Relaxed structures: Ga3Al2As3Sb2

One point defect at a time was put into Ga3Al2As3Sb2: Al vacancy (next to 2 As and 2 Sb); As vacancy (next to 4 Al); As interstitial. The perfect cell has 30 atoms. Its lattice was held, and the atoms relaxed.

Ga3Al2As3Sb2 (Imm2), relaxed in r2SCAN:
{"group": "Imm2", "cell": {"a": 4.151, "b": 4.152, "c": 29.238}, "sites": [["Al", "2a", 0, 0, 0.4003], ["Al", "2a", 0, 0, 0.8062], ["As", "2b", 0, 0.5, 0.1498], ["As", "2b", 0, 0.5, 0.3534], ["As", "2b", 0, 0.5, 0.9469], ["Ga", "2a", 0, 0, 0.197], ["Ga", "2a", 0, 0, 0.6026], ["Ga", "2a", 0, 0, 0.9943], ["Sb", "2b", 0, 0.5, 0.5485], ["Sb", "2b", 0, 0.5, 0.7512]]}

Ga3Al2As3Sb2 (Imm2), relaxed in PBEsol:
{"group": "Imm2", "cell": {"a": 4.145, "b": 4.145, "c": 29.139}, "sites": [["Al", "2a", 0, 0, 0.4003], ["Al", "2a", 0, 0, 0.8062], ["As", "2b", 0, 0.5, 0.1497], ["As", "2b", 0, 0.5, 0.3534], ["As", "2b", 0, 0.5, 0.947], ["Ga", "2a", 0, 0, 0.1969], ["Ga", "2a", 0, 0, 0.6026], ["Ga", "2a", 0, 0, 0.9943], ["Sb", "2b", 0, 0.5, 0.5485], ["Sb", "2b", 0, 0.5, 0.7511]]}

A neutral Al vacancy (next to 2 As and 2 Sb) in Ga3Al2As3Sb2 (Imm2), 30-atom cell, relaxed in r2SCAN:
29
Lattice="4.1505 4.1521 0 8.3011 -4.1521 0 -2.0753 -2.076 -14.6188" pbc="T T T"
Sb -0.022 -2.085 -13.198
Sb 4.173 -2.068 -13.198
Sb 8.301 -2.076 -13.205
Ga 4.198 -4.154 -11.615
Ga 8.254 -4.15 -11.615
Ga 4.151 0 -11.583
As 2.021 -0.022 -10.238
As 6.28 0.022 -10.238
As 6.226 -4.152 -10.148
Ga 2.075 -2.076 -8.799
Ga 6.208 -2.009 -8.808
Ga 2.093 2.009 -8.808
Sb 8.301 -2.076 -7.224
Sb 4.143 -1.623 -7.183
Sb 4.158 1.623 -7.183
Al 0.017 -0.137 -5.578
Al 8.284 0.137 -5.578
As 2.127 -0.033 -4.401
As 6.174 0.033 -4.401
As 10.376 0 -4.281
Al 6.254 -1.997 -2.993
Al 2.047 1.997 -2.993
Al 6.226 2.076 -3.024
As 4.16 -2.056 -1.599
As 8.301 -2.076 -1.561
As 4.141 2.056 -1.599
Ga -0.01 -0.028 -0.22
Ga 4.151 0 -0.192
Ga 8.311 0.028 -0.22

A neutral Al vacancy (next to 2 As and 2 Sb) in Ga3Al2As3Sb2 (Imm2), 30-atom cell, relaxed in PBEsol:
29
Lattice="4.1449 4.1455 0 8.2898 -4.1455 0 -2.0724 -2.0727 -14.5697" pbc="T T T"
Sb -0.024 -2.08 -13.154
Sb 4.168 -2.065 -13.154
Sb 8.29 -2.073 -13.158
Ga 4.192 -4.148 -11.564
Ga 8.243 -4.143 -11.564
Ga 4.145 0 -11.533
As 2.022 -0.026 -10.184
As 6.268 0.026 -10.184
As 6.217 -4.145 -10.098
Ga 6.185 -2.007 -8.758
Ga 2.105 2.007 -8.758
Ga 2.072 -2.073 -8.731
Sb 8.29 -2.073 -7.193
Sb 4.135 -1.601 -7.109
Sb 4.154 1.601 -7.109
Al 0.03 -0.137 -5.558
Al 8.26 0.137 -5.558
As 2.197 -0.036 -4.454
As 6.093 0.036 -4.454
As 10.362 0 -4.267
Al 6.243 -1.978 -3.004
Al 2.047 1.978 -3.004
Al 6.217 2.073 -3.049
As 4.148 -2.055 -1.609
As 8.29 -2.073 -1.57
As 4.142 2.055 -1.609
Ga -0.013 -0.026 -0.227
Ga 4.145 0 -0.2
Ga 8.303 0.026 -0.227

A neutral As vacancy (next to 4 Al) in Ga3Al2As3Sb2 (Imm2), 30-atom cell, relaxed in r2SCAN:
29
Lattice="4.1505 4.1521 0 8.3011 -4.1521 0 -2.0753 -2.076 -14.6188" pbc="T T T"
Sb -0.092 -2.097 -13.213
Sb 4.043 -2.067 -13.219
Sb 8.19 -2.056 -13.216
Ga 8.253 -4.151 -11.623
Ga 4.123 -4.137 -11.6
Ga 4.124 -0.013 -11.594
As 6.211 -4.171 -10.197
As 2.056 0.034 -10.207
As 6.213 -0.022 -10.183
Ga 2.008 -2.051 -8.848
Ga 6.34 -2.127 -8.781
Ga 10.388 -2.061 -8.74
Sb 4.143 -2.148 -7.319
Sb 8.39 -2.242 -7.061
Sb 4.193 2.313 -7.074
Al 4.696 0.011 -6.03
Al 8.448 -0.027 -5.648
Al 0.523 0.035 -4.945
As 6.336 -0.022 -4.274
As 10.482 0.037 -4.258
Al 5.945 2.196 -3.172
Al 10.108 -2.12 -3.087
Al 6.101 -2.09 -2.878
As 3.919 -2.005 -1.687
As 3.939 2.025 -1.675
As 8.168 -2.063 -1.523
Ga 4.036 0 -0.218
Ga 12.326 -0.046 -0.207
Ga 8.173 0.075 -0.214

A neutral As vacancy (next to 4 Al) in Ga3Al2As3Sb2 (Imm2), 30-atom cell, relaxed in PBEsol:
29
Lattice="4.1449 4.1455 0 8.2898 -4.1455 0 -2.0724 -2.0727 -14.5697" pbc="T T T"
Sb -0.09 -2.096 -13.17
Sb 4.04 -2.066 -13.178
Sb 8.18 -2.052 -13.175
Ga 4.114 -4.131 -11.559
Ga 8.239 -4.143 -11.583
Ga 4.12 -0.017 -11.554
As 6.196 -4.164 -10.159
As 2.05 0.035 -10.17
As 6.201 -0.024 -10.142
Ga 1.978 -2.05 -8.809
Ga 6.32 -2.122 -8.742
Ga 10.361 -2.057 -8.705
Sb 4.118 -2.142 -7.293
Sb 8.368 -2.26 -7.024
Sb 4.167 2.336 -7.027
Al 4.671 0.02 -5.992
Al 8.445 -0.031 -5.633
Al 0.561 0.039 -4.913
As 6.344 -0.021 -4.252
As 10.497 0.034 -4.264
Al 5.943 2.208 -3.178
Al 10.105 -2.129 -3.101
Al 6.093 -2.094 -2.869
As 3.907 -2.002 -1.688
As 3.936 2.022 -1.68
As 8.167 -2.064 -1.526
Ga 12.313 -0.05 -0.214
Ga 4.037 0 -0.223
Ga 8.166 0.076 -0.223

A neutral As interstitial in Ga3Al2As3Sb2 (Imm2), 30-atom cell, spin-polarized, relaxed in r2SCAN:
31
Lattice="4.1505 4.1521 0 8.3011 -4.1521 0 -2.0753 -2.076 -14.6188" pbc="T T T"
Sb -0.009 -2.086 -13.227
Sb 4.196 -2.104 -13.179
Sb 8.273 -2.05 -13.21
Ga 8.234 -4.135 -11.686
Ga 4.097 -0.002 -11.651
Ga 4.11 -4.153 -11.604
As 6.188 -4.146 -10.277
As 6.162 0.016 -10.27
As 1.99 0.071 -10.331
Ga 1.902 -1.989 -9.007
Ga 6.135 -2.08 -8.906
Ga 10.318 -2.04 -8.901
Sb 3.955 -1.973 -7.472
Sb 8.235 -2.102 -7.327
Sb 4.076 2.097 -7.292
Al 7.896 0.062 -5.907
Al 4.169 -0.005 -5.708
Al 0.054 -0.006 -5.639
As 5.828 -3.187 -5.206
As 2.153 -0.055 -4.341
As 6.14 0.083 -4.242
As 11.197 -0.315 -3.576
Al 6.204 -2.059 -2.977
Al 6.206 2.106 -2.889
Al 2.079 1.774 -2.739
As 4.154 -2.111 -1.574
As 8.253 -2.094 -1.528
As 4.195 1.952 -1.421
Ga 8.32 -0.006 -0.192
Ga 4.118 4.104 -0.155
Ga 4.209 -0.114 -0.098

A neutral As interstitial in Ga3Al2As3Sb2 (Imm2), 30-atom cell, spin-polarized, relaxed in PBEsol:
31
Lattice="4.1449 4.1455 0 8.2898 -4.1455 0 -2.0724 -2.0727 -14.5697" pbc="T T T"
Sb -0.016 -2.083 -13.19
Sb 8.26 -2.037 -13.164
Sb 4.196 -2.1 -13.133
Ga 8.225 -4.128 -11.655
Ga 4.106 -4.143 -11.554
Ga 4.094 0 -11.613
As 1.992 0.071 -10.302
As 6.191 -4.131 -10.244
As 6.154 0.018 -10.231
Ga 1.903 -1.984 -8.974
Ga 6.137 -2.072 -8.868
Ga 10.317 -2.035 -8.885
Sb 3.959 -2.001 -7.437
Sb 8.246 -2.106 -7.311
Sb 4.073 2.07 -7.269
Al 7.917 0.032 -5.85
Al 4.189 -0.033 -5.688
Al 0.023 -0.019 -5.635
As 5.869 -3.152 -5.215
As 2.139 -0.047 -4.36
As 6.139 0.086 -4.205
As 11.233 -0.294 -3.498
Al 6.163 -2.06 -2.961
Al 6.165 2.133 -2.882
Al 2.039 1.776 -2.753
As 4.119 -2.101 -1.565
As 8.215 -2.09 -1.522
As 4.159 1.948 -1.42
Ga 8.308 -0.003 -0.198
Ga 4.102 4.097 -0.168
Ga 4.202 -0.115 -0.096
